Relaxed structures from a DFT study of W on Al's site in AlF3 (R-3c)

They can include metastable forms and reference structures, such as a clean host or a free molecule. Learned potentials proposed many of the starting structures, and made any amorphous part.

A periodic cell (Al37F114W, charge +3), relaxed in r2SCAN:
152
Lattice="0 0 -12.4844 7.326 9.8692 4.1615 12.21 -1.4099 -4.1615" pbc="T T T"
F 12.868 -0.061 -15.586
Al 12.167 1.602 -14.413
F 11.207 0.336 -13.585
F 6.296 0.325 -13.545
F 8.757 1.031 -13.54
F 13.595 1.085 -13.502
F 11.687 2.928 -13.452
Al 4.888 -0.005 -12.485
Al 9.753 0.002 -12.463
Al 12.206 4.313 -12.41
F 10.789 -1.052 -11.454
F 3.358 -0.369 -11.471
F 5.251 1.398 -11.453
F 10.209 1.422 -11.467
F 8.332 3.104 -11.486
F 5.89 3.881 -11.489
F 8.324 -0.361 -11.449
F 13.209 3.18 -11.425
F 10.768 3.946 -11.391
F 15.664 3.938 -11.431
F 12.658 5.686 -11.396
F 15.699 7.398 -11.417
F 18.04 8.355 -11.427
Al 4.859 2.84 -10.431
Al 9.752 2.827 -10.412
Al 14.651 2.837 -10.394
Al 12.215 7.081 -10.375
Al 16.949 6.915 -10.251
F 2.014 -0.003 -9.424
F 6.85 0.021 -9.416
F 11.809 0 -9.352
F 3.841 1.772 -9.378
F 8.734 1.751 -9.38
F 6.288 2.528 -9.41
F 11.176 2.48 -9.357
F 4.459 4.255 -9.385
F 9.307 4.256 -9.375
F 6.327 6.016 -9.389
F 11.162 6.021 -9.352
F 11.757 8.478 -9.353
F 13.662 1.74 -9.337
F 14.181 4.206 -9.321
F 16.041 5.838 -9.289
F 13.632 6.708 -9.318
F 8.685 6.777 -9.335
F 16.684 8.412 -9.342
Al 7.251 1.449 -8.396
Al 2.452 1.423 -8.301
Al 12.204 1.425 -8.344
Al 4.877 5.639 -8.324
Al 9.765 5.633 -8.32
Al 14.581 5.594 -8.248
F 8.191 0.306 -7.356
F 3.452 0.317 -7.306
F 10.743 1.036 -7.304
F 1.02 1.052 -7.293
F 5.848 1.101 -7.325
F 2.852 2.84 -7.286
F 7.741 2.828 -7.326
F 12.597 2.801 -7.266
F 5.911 4.623 -7.293
F 10.754 4.579 -7.26
F 8.336 5.336 -7.293
F 15.06 7.029 -7.263
F 5.328 7.147 -7.31
F 10.164 7.077 -7.254
F 8.166 8.626 -7.265
F 13.178 8.778 -7.27
F 13.22 0.332 -7.221
F 15.617 4.533 -7.228
F 13.165 5.299 -7.235
Al 9.579 0.059 -6.394
Al 4.898 0.01 -6.251
Al 7.355 4.242 -6.27
Al 0 0 -6.241
Al 12.181 4.218 -6.213
Al 14.637 8.45 -6.233
Al 9.956 8.402 -6.09
F 3.918 3.927 -5.254
F 6.316 8.128 -5.262
F 6.358 -0.318 -5.214
F 11.37 -0.165 -5.219
F 14.208 1.315 -5.174
F 4.475 1.431 -5.22
F 9.371 1.383 -5.229
F 11.2 3.123 -5.191
F 6.37 3.161 -5.248
F 13.625 3.837 -5.191
F 8.781 3.881 -5.223
F 11.794 5.632 -5.157
F 16.684 5.62 -5.197
F 6.939 5.659 -5.217
F 8.793 7.424 -5.18
F 13.687 7.359 -5.159
F 18.516 7.409 -5.189
F 16.083 8.143 -5.176
F 11.343 8.153 -5.128
Al 9.771 2.827 -4.163
Al 14.659 2.821 -4.159
Al 4.954 2.865 -4.234
Al 17.084 7.038 -4.182
Al 7.332 7.035 -4.139
Al 12.284 7.011 -4.087
F 5.904 1.751 -3.165
F 3.495 2.621 -3.193
F 5.355 4.254 -3.162
F 2.852 0.048 -3.141
F 7.779 -0.018 -3.13
F 10.851 1.682 -3.149
F 8.374 2.438 -3.131
F 13.209 2.445 -3.093
F 10.229 4.204 -3.108
F 15.077 4.206 -3.099
F 13.247 5.934 -3.073
F 8.36 5.979 -3.126
F 5.874 6.72 -3.146
F 10.801 6.709 -3.103
F 15.695 6.689 -3.105
F 12.685 8.44 -3.067
F 7.726 8.46 -3.131
F 17.522 8.463 -3.058
Al 2.586 1.544 -2.231
Al 7.321 1.379 -2.108
Al 4.885 5.622 -2.089
Al 9.784 5.633 -2.071
Al 14.676 5.62 -2.052
F 1.496 0.108 -1.056
F 3.838 1.063 -1.067
F 6.878 2.773 -1.088
F 3.872 4.523 -1.052
F 8.768 4.513 -1.093
F 6.327 5.279 -1.058
F 13.646 4.579 -0.995
F 16.116 5.318 -1.03
F 11.204 5.355 -0.998
F 9.327 7.038 -1.015
F 14.286 7.062 -1.03
F 11.212 8.82 -1.034
F 16.179 8.829 -1.012
F 8.746 9.512 -1.028
Al 7.33 4.146 -0.073
W 0.002 0.002 0
Al 9.783 8.458 -0.02
Al 14.648 8.465 0.002
F 3.42 3.142 1.031
F 7.849 5.531 0.969
F 5.941 7.376 1.02
F 10.779 7.429 1.057
F 8.329 8.124 1.102
F 13.24 8.134 1.062
Al 7.37 6.857 1.929
F 6.67 8.521 3.103

A periodic cell (Al37F114W, charge +1, atomic moments summing to 2 μB), relaxed in r2SCAN:
152
Lattice="0 0 -12.4844 7.326 9.8692 4.1615 12.21 -1.4099 -4.1615" pbc="T T T"
F 12.793 0.053 -15.491
Al 12.204 1.497 -14.489
F 6.314 0.331 -13.524
F 11.193 0.343 -13.542
F 8.757 1.052 -13.528
F 13.628 1.119 -13.463
F 11.742 2.867 -13.494
Al 4.88 -0.001 -12.484
Al 9.759 0.001 -12.469
Al 12.21 4.265 -12.455
F 3.404 -0.357 -11.466
F 10.193 1.417 -11.45
F 8.334 3.139 -11.46
F 5.891 3.882 -11.461
F 10.783 -1.061 -11.444
F 8.328 -0.334 -11.431
F 5.277 1.404 -11.441
F 3.438 3.155 -11.443
F 13.222 3.174 -11.437
F 10.773 3.916 -11.428
F 15.668 3.91 -11.436
F 12.641 5.661 -11.427
F 15.643 7.378 -11.417
F 17.975 8.231 -11.334
Al 4.87 2.829 -10.411
Al 9.763 2.827 -10.408
Al 14.656 2.828 -10.399
Al 12.211 7.066 -10.396
Al 17.022 7.001 -10.328
F 2.026 0.006 -9.381
F 6.879 0.009 -9.38
F 11.799 0.001 -9.363
F 3.859 1.76 -9.367
F 8.746 1.758 -9.37
F 13.65 1.75 -9.356
F 6.301 2.498 -9.379
F 11.201 2.49 -9.377
F 4.455 4.236 -9.363
F 9.332 4.245 -9.371
F 6.316 5.957 -9.39
F 11.179 6.002 -9.366
F 11.777 8.47 -9.364
F 14.211 4.221 -9.347
F 16.065 5.917 -9.331
F 8.717 6.743 -9.34
F 13.633 6.709 -9.347
F 16.639 8.424 -9.303
Al 7.296 1.428 -8.352
Al 2.447 1.418 -8.307
Al 12.205 1.418 -8.338
Al 4.885 5.644 -8.322
Al 9.765 5.643 -8.323
Al 14.62 5.623 -8.293
F 3.457 0.333 -7.289
F 8.273 0.323 -7.314
F 13.218 0.348 -7.264
F 1.016 1.062 -7.283
F 5.878 1.082 -7.299
F 10.729 1.082 -7.344
F 2.873 2.824 -7.268
F 7.743 2.826 -7.299
F 12.615 2.812 -7.279
F 5.903 4.598 -7.28
F 10.769 4.567 -7.283
F 15.641 4.552 -7.266
F 8.339 5.315 -7.282
F 13.197 5.297 -7.266
F 10.209 7.039 -7.255
F 15.06 7.043 -7.275
F 5.314 7.1 -7.305
F 13.2 8.794 -7.275
F 8.303 8.632 -7.169
Al 9.691 0.037 -6.318
Al 0 0 -6.242
Al 4.893 0.001 -6.247
Al 7.341 4.237 -6.25
Al 12.195 4.222 -6.235
Al 9.845 8.422 -6.166
Al 14.643 8.459 -6.238
F 11.234 -0.173 -5.315
F 6.336 -0.335 -5.21
F 4.476 1.416 -5.21
F 9.327 1.42 -5.229
F 14.222 1.359 -5.179
F 11.197 3.144 -5.202
F 6.339 3.162 -5.218
F 3.894 3.907 -5.218
F 8.767 3.892 -5.202
F 13.633 3.862 -5.204
F 6.921 5.647 -5.206
F 11.793 5.633 -5.185
F 16.663 5.635 -5.216
F 13.659 7.377 -5.186
F 18.52 7.397 -5.202
F 6.318 8.112 -5.221
F 11.263 8.136 -5.17
F 16.079 8.126 -5.196
F 8.806 7.377 -5.14
Al 4.915 2.837 -4.191
Al 9.771 2.817 -4.162
Al 14.652 2.816 -4.162
Al 17.089 7.041 -4.177
Al 7.331 7.041 -4.147
Al 12.24 7.031 -4.132
F 2.898 0.035 -3.182
F 3.47 2.542 -3.153
F 7.76 -0.011 -3.121
F 10.819 1.716 -3.144
F 5.903 1.751 -3.138
F 8.357 2.457 -3.119
F 13.22 2.502 -3.095
F 5.325 4.238 -3.137
F 10.205 4.214 -3.113
F 15.081 4.223 -3.121
F 8.335 5.969 -3.108
F 13.234 5.961 -3.105
F 5.886 6.709 -3.129
F 10.79 6.701 -3.115
F 15.677 6.699 -3.118
F 7.737 8.459 -3.122
F 12.657 8.45 -3.105
F 17.51 8.453 -3.104
Al 2.514 1.458 -2.156
Al 7.325 1.393 -2.088
Al 4.88 5.632 -2.086
Al 9.773 5.632 -2.077
Al 14.666 5.63 -2.073
F 1.561 0.228 -1.15
F 3.894 1.082 -1.067
F 6.896 2.799 -1.057
F 8.763 4.543 -1.057
F 11.208 8.793 -1.054
F 3.868 4.55 -1.049
F 13.645 4.577 -1.024
F 6.314 5.286 -1.048
F 11.202 5.321 -1.025
F 16.098 5.304 -1.041
F 9.343 7.042 -1.035
F 14.259 7.056 -1.043
F 16.132 8.817 -1.018
F 8.754 9.52 -1.041
Al 7.326 4.195 -0.029
Al 9.777 8.459 -0.016
Al 14.656 8.46 0
F 7.793 5.593 1.01
F 5.907 7.34 0.979
F 10.78 7.407 1.043
F 13.223 8.129 1.04
F 8.343 8.116 1.056
Al 7.331 6.964 2.005
F 6.741 8.406 3.007
W 7.326 9.866 4.156

A periodic cell (Al37F114W, charge -1, atomic moments summing to 1.9 μB), relaxed in r2SCAN:
152
Lattice="0 0 -12.4844 7.326 9.8692 4.1615 12.21 -1.4099 -4.1615" pbc="T T T"
F 12.721 0.044 -15.357
Al 12.228 1.475 -14.49
F 6.338 0.327 -13.509
F 11.192 0.39 -13.456
F 8.755 1.072 -13.512
F 11.767 2.871 -13.479
F 13.653 1.18 -13.411
Al 4.882 0.012 -12.477
Al 9.759 0.013 -12.458
Al 12.209 4.268 -12.461
F 3.427 -0.305 -11.469
F 10.767 -1.058 -11.425
F 8.323 -0.312 -11.417
F 5.31 1.418 -11.436
F 10.183 1.425 -11.417
F 3.491 3.193 -11.408
F 8.354 3.165 -11.44
F 13.235 3.195 -11.441
F 5.928 3.887 -11.417
F 10.79 3.915 -11.403
F 15.67 3.903 -11.442
F 12.639 5.67 -11.436
F 15.564 7.351 -11.389
F 17.892 8.229 -11.402
Al 12.207 -1.404 -10.403
Al 4.917 2.816 -10.369
Al 9.772 2.83 -10.376
Al 14.661 2.833 -10.399
Al 12.199 7.067 -10.388
Al 17.043 7.064 -10.385
F 2.011 0.038 -9.369
F 11.804 0.006 -9.372
F 3.874 1.762 -9.351
F 13.627 1.791 -9.374
F 14.232 4.243 -9.361
F 6.311 5.958 -9.386
F 11.186 5.985 -9.375
F 8.734 6.715 -9.369
F 6.937 -0.018 -9.313
F 8.771 1.753 -9.348
F 6.335 2.437 -9.33
F 11.194 2.485 -9.332
F 4.489 4.226 -9.332
F 9.336 4.243 -9.348
F 16.079 5.967 -9.343
F 13.628 6.711 -9.348
F 11.784 8.459 -9.338
F 16.629 8.451 -9.296
Al 2.442 1.429 -8.314
Al 7.396 1.371 -8.255
Al 12.211 1.402 -8.299
Al 14.646 5.64 -8.31
Al 4.89 5.662 -8.323
Al 9.763 5.665 -8.32
F 13.338 0.366 -7.375
F 3.46 0.354 -7.288
F 10.826 0.99 -7.267
F 1.018 1.073 -7.272
F 7.764 2.844 -7.284
F 12.622 2.823 -7.268
F 5.912 4.609 -7.271
F 10.789 4.591 -7.292
F 15.667 4.56 -7.285
F 8.352 5.32 -7.264
F 13.228 5.295 -7.268
F 5.284 7.088 -7.297
F 10.2 7.067 -7.296
F 15.058 7.06 -7.287
F 8.267 8.73 -7.29
F 13.213 8.822 -7.261
F 8.418 0.358 -7.213
F 5.93 1.062 -7.249
F 2.89 2.82 -7.244
Al 9.692 8.496 -6.293
Al 4.883 0.001 -6.247
Al 7.348 4.242 -6.243
Al 12.208 4.229 -6.231
Al 14.648 8.468 -6.231
Al 9.963 -0.143 -6.071
F 6.27 -0.353 -5.172
F 4.47 1.424 -5.216
F 6.333 3.161 -5.224
F 11.176 3.233 -5.179
F 3.899 3.921 -5.209
F 8.752 3.866 -5.187
F 13.645 3.871 -5.197
F 6.914 5.642 -5.194
F 16.662 5.644 -5.237
F 11.791 5.659 -5.214
F 8.757 7.398 -5.19
F 13.624 7.397 -5.213
F 18.529 7.372 -5.229
F 6.291 8.126 -5.213
F 11.16 8.136 -5.227
F 16.081 8.092 -5.227
F 12.111 0.813 -5.066
F 9.42 1.36 -5.131
W 11.949 -1.036 -4.463
Al 4.923 2.838 -4.19
Al 17.091 7.029 -4.182
Al 7.323 7.07 -4.176
Al 12.182 7.075 -4.185
Al 9.786 2.799 -4.145
Al 14.677 2.82 -4.148
F 2.969 0.033 -3.219
F 3.512 2.531 -3.161
F 17.508 8.408 -3.176
F 7.742 -0.014 -3.113
F 5.914 1.757 -3.133
F 8.339 2.474 -3.108
F 13.256 2.51 -3.083
F 5.345 4.244 -3.135
F 10.17 4.248 -3.116
F 15.073 4.248 -3.123
F 8.324 6.002 -3.111
F 13.204 6 -3.135
F 5.895 6.722 -3.129
F 10.768 6.722 -3.124
F 15.656 6.695 -3.131
F 7.739 8.48 -3.14
F 12.625 8.475 -3.146
F 10.784 1.813 -3.021
Al 2.535 1.443 -2.15
Al 7.331 1.4 -2.078
Al 4.901 5.642 -2.089
Al 9.76 5.651 -2.083
Al 14.633 5.652 -2.088
F 1.573 0.306 -1.228
F 3.966 1.074 -1.104
F 2.225 2.836 -1.062
F 15.986 8.728 -1.06
F 11.186 8.771 -1.09
F 6.904 2.813 -1.033
F 3.915 4.608 -1.014
F 8.762 4.564 -1.044
F 13.625 4.578 -1.048
F 6.334 5.301 -1.044
F 11.189 5.328 -1.022
F 16.068 5.3 -1.045
F 9.334 7.05 -1.032
F 14.171 7.027 -1.024
F 8.754 9.523 -1.047
Al 7.337 4.223 0
Al 14.619 8.443 0.011
Al 9.775 8.471 -0.009
F 7.779 5.634 1.029
F 5.898 7.315 0.96
F 10.772 7.401 1.045
F 8.345 8.136 1.042
F 13.184 8.146 1.059
Al 7.314 7.038 2.049
F 6.745 8.402 3.027

A periodic cell (Al37F114W, charge -2, atomic moments summing to 2.7 μB), relaxed in r2SCAN:
152
Lattice="0 0 -12.4844 7.326 9.8692 4.1615 12.21 -1.4099 -4.1615" pbc="T T T"
F 12.759 0.19 -15.686
Al 12.232 1.413 -14.586
F 6.369 0.333 -13.533
F 11.201 0.335 -13.545
F 8.777 1.077 -13.524
F 13.648 1.099 -13.482
F 11.789 2.813 -13.512
Al 4.937 0.031 -12.483
Al 9.783 -0.002 -12.488
Al 12.209 4.229 -12.488
F 10.206 1.42 -11.454
F 5.405 1.46 -11.457
F 15.616 3.835 -11.477
F 10.777 3.898 -11.451
F 12.636 5.648 -11.453
F 10.801 -1.05 -11.443
F 8.374 -0.307 -11.395
F 3.468 3.169 -11.434
F 8.346 3.15 -11.442
F 13.201 3.158 -11.43
F 5.906 3.904 -11.427
F 17.257 5.592 -11.38
F 15.572 7.396 -11.371
F 3.657 -0.266 -11.343
F 17.983 8.122 -11.266
Al 4.903 2.818 -10.391
Al 9.785 2.819 -10.397
Al 14.636 2.819 -10.388
Al 12.209 7.064 -10.398
Al 17.028 7.027 -10.343
F 8.763 6.651 -9.463
F 6.913 0.001 -9.352
F 8.771 1.75 -9.357
F 11.235 2.47 -9.39
F 4.456 4.216 -9.354
F 9.379 4.219 -9.368
F 6.264 5.935 -9.415
F 11.207 5.978 -9.385
F 11.814 8.485 -9.364
F 11.8 -0.017 -9.34
F 13.645 1.741 -9.344
F 3.897 1.771 -9.339
F 6.335 2.481 -9.339
F 14.204 4.224 -9.35
F 16.035 5.959 -9.304
F 13.629 6.705 -9.349
F 16.584 8.436 -9.265
F 2.106 -0.018 -9.168
Al 2.454 1.432 -8.29
Al 7.351 1.396 -8.3
Al 12.208 1.391 -8.296
Al 4.871 5.646 -8.329
Al 14.623 5.63 -8.291
Al 9.757 5.674 -8.331
W 7.762 9.383 -7.832
F 7.343 7.475 -7.531
F 8.352 0.328 -7.268
F 13.24 0.338 -7.256
F 5.912 1.063 -7.266
F 10.733 1.112 -7.343
F 7.738 2.799 -7.255
F 12.641 2.814 -7.28
F 15.64 4.536 -7.276
F 5.894 4.583 -7.282
F 10.8 4.554 -7.315
F 8.384 5.197 -7.296
F 13.207 5.3 -7.264
F 10.231 7.02 -7.294
F 15.073 7.034 -7.256
F 13.312 8.814 -7.329
F 3.474 0.405 -7.202
F 1.013 1.118 -7.231
F 2.872 2.825 -7.247
Al 9.652 8.564 -6.336
Al 0.015 0.001 -6.243
Al 4.898 -0.003 -6.228
Al 9.825 -0.012 -6.207
Al 7.329 4.239 -6.244
Al 12.191 4.217 -6.242
Al 14.671 8.466 -6.236
F 11.205 -0.187 -5.253
F 16.628 5.659 -5.254
F 6.322 -0.347 -5.196
F 4.491 1.407 -5.17
F 9.277 1.438 -5.211
F 14.265 1.41 -5.193
F 11.187 3.149 -5.212
F 6.308 3.168 -5.2
F 3.869 3.899 -5.189
F 8.745 3.897 -5.179
F 13.639 3.876 -5.215
F 6.898 5.623 -5.193
F 11.789 5.617 -5.194
F 8.773 7.36 -5.155
F 13.629 7.406 -5.214
F 18.522 7.392 -5.228
F 11.164 8.095 -5.233
F 16.084 8.111 -5.203
F 6.222 8.08 -5.108
Al 4.887 2.827 -4.152
Al 9.762 2.805 -4.17
Al 14.649 2.817 -4.153
Al 17.105 7.038 -4.165
Al 7.341 7.051 -4.178
Al 12.169 7.076 -4.202
F 2.91 0.021 -3.17
F 17.494 8.461 -3.166
F 7.752 0.018 -3.133
F 5.907 1.766 -3.109
F 10.769 1.787 -3.1
F 3.455 2.491 -3.12
F 8.335 2.503 -3.104
F 13.231 2.583 -3.08
F 5.302 4.229 -3.112
F 10.186 4.232 -3.132
F 15.077 4.253 -3.147
F 8.318 5.966 -3.098
F 13.214 6.012 -3.14
F 5.909 6.683 -3.104
F 10.777 6.702 -3.121
F 15.663 6.712 -3.127
F 7.746 8.46 -3.11
F 12.615 8.47 -3.134
Al 2.476 1.393 -2.057
Al 7.347 1.416 -2.083
Al 4.879 5.644 -2.077
Al 9.764 5.635 -2.092
Al 14.64 5.652 -2.1
F 3.992 1.129 -1.074
F 13.627 4.576 -1.057
F 16.052 5.279 -1.062
F 9.371 7.045 -1.052
F 8.776 9.527 -1.053
F 1.688 0.245 -1.019
F 6.914 2.813 -1.027
F 3.877 4.576 -1.029
F 8.764 4.558 -1.043
F 6.308 5.277 -1.043
F 11.196 5.291 -1.047
F 14.222 7.05 -1.04
F 11.218 8.781 -1.042
F 16.077 8.784 -1.037
Al 7.331 4.229 0.007
Al 9.776 8.46 -0.002
Al 14.667 8.458 0.005
F 5.875 7.248 0.872
F 7.753 5.626 1.022
F 10.791 7.397 1.036
F 8.35 8.087 0.984
F 13.207 8.136 1.034
Al 7.276 7.057 2.055
F 6.67 8.477 2.779

A periodic cell (Al37F114W, atomic moments summing to 2.9 μB), relaxed in r2SCAN:
152
Lattice="0 0 -12.4844 7.326 9.8692 4.1615 12.21 -1.4099 -4.1615" pbc="T T T"
F 12.835 0.13 -15.49
Al 12.22 1.475 -14.514
F 6.328 0.327 -13.515
F 11.189 0.348 -13.534
F 8.756 1.055 -13.526
F 11.748 2.856 -13.501
F 13.632 1.145 -13.432
Al 4.879 0.005 -12.486
Al 9.76 -0.003 -12.476
Al 12.211 4.254 -12.466
F 3.43 -0.357 -11.458
F 8.334 3.144 -11.453
F 5.891 3.884 -11.453
F 10.784 -1.056 -11.44
F 8.332 -0.322 -11.417
F 5.289 1.407 -11.435
F 10.188 1.418 -11.449
F 3.439 3.162 -11.44
F 13.223 3.171 -11.44
F 10.773 3.914 -11.435
F 15.666 3.899 -11.442
F 12.638 5.657 -11.436
F 15.595 7.352 -11.405
F 17.889 8.23 -11.33
Al 4.87 2.828 -10.406
Al 9.767 2.826 -10.406
Al 14.657 2.824 -10.401
Al 17.033 7.026 -10.353
Al 12.211 7.065 -10.401
F 2.031 0.006 -9.372
F 6.881 0.007 -9.373
F 11.803 0.002 -9.367
F 3.861 1.759 -9.365
F 8.748 1.758 -9.367
F 13.648 1.755 -9.357
F 6.303 2.494 -9.37
F 11.214 2.492 -9.39
F 4.445 4.225 -9.354
F 9.341 4.238 -9.366
F 14.216 4.224 -9.355
F 6.314 5.903 -9.402
F 11.19 5.992 -9.371
F 13.636 6.71 -9.355
F 11.784 8.471 -9.366
F 16.073 5.928 -9.339
F 8.732 6.72 -9.349
F 16.612 8.415 -9.272
Al 2.443 1.418 -8.314
Al 7.305 1.423 -8.341
Al 12.204 1.415 -8.331
Al 4.891 5.641 -8.325
Al 9.77 5.646 -8.322
Al 14.63 5.628 -8.306
W 7.326 9.865 -8.324
F 10.709 1.1 -7.375
F 3.459 0.337 -7.288
F 8.286 0.323 -7.307
F 13.221 0.353 -7.273
F 1.019 1.059 -7.278
F 5.882 1.08 -7.291
F 2.882 2.814 -7.255
F 7.744 2.825 -7.291
F 12.618 2.813 -7.279
F 5.9 4.585 -7.274
F 10.773 4.551 -7.292
F 15.644 4.553 -7.274
F 8.344 5.308 -7.28
F 13.202 5.296 -7.276
F 15.061 7.045 -7.279
F 5.301 7.076 -7.297
F 13.21 8.798 -7.279
F 10.255 7.009 -7.243
F 8.348 8.559 -7.168
Al 9.717 0.041 -6.294
Al 0 0 -6.242
Al 4.89 -0.002 -6.245
Al 7.34 4.237 -6.245
Al 12.196 4.222 -6.239
Al 9.818 8.418 -6.191
Al 14.646 8.461 -6.24
F 11.188 -0.099 -5.317
F 6.326 -0.339 -5.205
F 4.474 1.414 -5.206
F 14.234 1.383 -5.187
F 9.281 1.45 -5.241
F 6.334 3.163 -5.209
F 11.192 3.151 -5.204
F 3.892 3.907 -5.211
F 8.762 3.908 -5.192
F 13.636 3.875 -5.21
F 6.918 5.646 -5.205
F 11.791 5.634 -5.193
F 16.654 5.646 -5.229
F 13.654 7.379 -5.193
F 18.516 7.401 -5.206
F 6.315 8.107 -5.211
F 11.25 8.136 -5.178
F 16.077 8.122 -5.197
F 8.826 7.36 -5.11
Al 4.905 2.831 -4.179
Al 9.765 2.813 -4.163
Al 14.645 2.819 -4.16
Al 7.332 7.044 -4.153
Al 17.093 7.041 -4.17
Al 12.23 7.037 -4.144
F 2.923 0.045 -3.213
F 7.752 -0.011 -3.118
F 5.9 1.749 -3.13
F 10.803 1.739 -3.135
F 3.463 2.532 -3.145
F 8.346 2.467 -3.113
F 13.221 2.557 -3.082
F 5.32 4.235 -3.129
F 10.195 4.221 -3.118
F 15.091 4.234 -3.13
F 8.322 5.967 -3.094
F 13.232 5.966 -3.114
F 5.887 6.704 -3.127
F 10.787 6.701 -3.118
F 15.675 6.701 -3.119
F 7.732 8.457 -3.117
F 12.655 8.452 -3.112
F 17.504 8.454 -3.112
Al 2.503 1.433 -2.132
Al 7.325 1.394 -2.083
Al 4.878 5.635 -2.083
Al 9.769 5.633 -2.078
Al 14.666 5.631 -2.078
F 1.647 0.23 -1.154
F 3.941 1.107 -1.079
F 11.203 8.781 -1.068
F 6.898 2.803 -1.048
F 8.763 4.545 -1.05
F 3.869 4.561 -1.043
F 13.645 4.576 -1.031
F 6.313 5.288 -1.044
F 11.202 5.315 -1.032
F 16.096 5.297 -1.044
F 9.347 7.042 -1.035
F 14.247 7.053 -1.05
F 16.105 8.817 -1.026
F 8.752 9.516 -1.044
Al 7.325 4.206 -0.018
Al 9.776 8.462 -0.009
Al 14.657 8.454 0.001
F 5.903 7.315 0.948
F 7.787 5.604 1.017
F 10.78 7.404 1.042
F 8.347 8.112 1.049
F 13.207 8.133 1.031
Al 7.316 6.985 2.03
F 6.701 8.329 3.006

A periodic cell (Al37F114W, charge +2, atomic moments summing to 1 μB), relaxed in r2SCAN:
152
Lattice="0 0 -12.4844 7.326 9.8692 4.1615 12.21 -1.4099 -4.1615" pbc="T T T"
F 12.814 0.031 -15.551
Al 12.193 1.532 -14.467
F 11.198 0.334 -13.566
F 6.304 0.331 -13.534
F 8.755 1.041 -13.537
F 13.616 1.096 -13.484
F 11.725 2.884 -13.483
W 0.004 0.002 -12.482
Al 4.884 -0.004 -12.485
Al 9.756 0.003 -12.469
Al 12.21 4.278 -12.44
F 10.787 -1.056 -11.451
F 3.377 -0.364 -11.471
F 10.198 1.418 -11.458
F 8.33 3.128 -11.469
F 5.886 3.884 -11.475
F 8.325 -0.349 -11.443
F 5.261 1.4 -11.448
F 13.216 3.171 -11.433
F 10.771 3.923 -11.416
F 15.663 3.921 -11.435
F 12.645 5.665 -11.414
F 15.677 7.39 -11.423
F 18.042 8.219 -11.358
Al 4.864 2.835 -10.422
Al 9.755 2.827 -10.412
Al 14.654 2.833 -10.398
Al 12.215 7.068 -10.389
Al 16.99 6.955 -10.292
F 2.02 0.001 -9.4
F 6.865 0.015 -9.4
F 11.805 0.003 -9.359
F 13.657 1.746 -9.35
F 3.851 1.763 -9.374
F 8.74 1.754 -9.375
F 6.295 2.513 -9.396
F 11.186 2.486 -9.368
F 4.451 4.242 -9.373
F 9.321 4.249 -9.374
F 6.319 5.975 -9.386
F 11.172 6.013 -9.355
F 11.769 8.473 -9.36
F 14.196 4.214 -9.336
F 16.053 5.879 -9.314
F 13.634 6.708 -9.336
F 8.705 6.759 -9.334
F 16.665 8.418 -9.326
Al 7.272 1.438 -8.376
Al 2.454 1.421 -8.303
Al 12.207 1.427 -8.345
Al 4.879 5.634 -8.322
Al 9.763 5.636 -8.324
Al 14.602 5.61 -8.274
F 3.456 0.323 -7.296
F 8.23 0.313 -7.335
F 13.22 0.349 -7.251
F 1.021 1.054 -7.288
F 5.862 1.091 -7.312
F 10.744 1.054 -7.319
F 2.866 2.83 -7.275
F 7.744 2.824 -7.313
F 12.602 2.812 -7.273
F 15.63 4.543 -7.25
F 5.905 4.601 -7.285
F 10.76 4.578 -7.268
F 8.335 5.322 -7.288
F 13.181 5.303 -7.253
F 15.06 7.037 -7.271
F 5.319 7.105 -7.3
F 10.174 7.063 -7.256
F 13.186 8.784 -7.272
F 8.239 8.669 -7.219
Al 9.631 0.046 -6.363
Al 7.347 4.233 -6.259
Al 0 0 -6.242
Al 4.896 0.006 -6.247
Al 12.189 4.226 -6.225
Al 14.64 8.454 -6.237
Al 9.904 8.414 -6.122
F 11.297 -0.209 -5.266
F 6.35 -0.325 -5.213
F 4.476 1.423 -5.213
F 9.362 1.396 -5.228
F 14.217 1.355 -5.185
F 11.201 3.137 -5.197
F 6.354 3.157 -5.231
F 3.906 3.917 -5.234
F 8.776 3.881 -5.216
F 13.631 3.859 -5.199
F 6.934 5.647 -5.211
F 11.792 5.636 -5.171
F 16.67 5.629 -5.209
F 8.792 7.406 -5.166
F 13.674 7.369 -5.172
F 18.515 7.405 -5.196
F 6.316 8.11 -5.233
F 16.08 8.137 -5.188
F 11.306 8.146 -5.15
Al 4.934 2.85 -4.21
Al 9.773 2.823 -4.161
Al 14.657 2.825 -4.162
Al 17.082 7.039 -4.182
Al 7.329 7.033 -4.139
Al 12.263 7.021 -4.109
F 2.871 0.042 -3.159
F 10.83 1.7 -3.151
F 3.483 2.58 -3.17
F 7.767 -0.013 -3.124
F 5.902 1.751 -3.149
F 8.364 2.446 -3.13
F 13.217 2.484 -3.098
F 5.34 4.246 -3.149
F 10.215 4.21 -3.11
F 15.085 4.218 -3.112
F 13.241 5.947 -3.088
F 8.35 5.974 -3.116
F 5.879 6.713 -3.134
F 10.796 6.706 -3.109
F 15.685 6.696 -3.11
F 12.671 8.445 -3.085
F 7.731 8.457 -3.125
F 17.516 8.458 -3.084
Al 2.546 1.504 -2.191
Al 7.321 1.391 -2.096
Al 4.882 5.627 -2.087
Al 9.781 5.632 -2.072
Al 14.672 5.624 -2.063
F 1.494 0.24 -1.126
F 3.859 1.069 -1.062
F 6.891 2.794 -1.071
F 8.764 4.536 -1.068
F 6.32 5.288 -1.051
F 3.873 4.538 -1.049
F 13.65 4.576 -1.009
F 11.206 5.331 -1.015
F 16.109 5.311 -1.035
F 9.338 7.041 -1.026
F 14.276 7.059 -1.037
F 11.211 8.808 -1.041
F 16.16 8.823 -1.013
F 8.749 9.515 -1.033
Al 7.326 4.181 -0.044
Al 9.78 8.457 -0.015
Al 14.652 8.463 0.001
F 3.427 3.149 1.035
F 7.811 5.575 0.999
F 5.92 7.364 0.999
F 13.233 8.128 1.049
F 10.781 7.418 1.053
F 8.337 8.125 1.081
Al 7.343 6.927 1.982
F 6.721 8.427 3.067
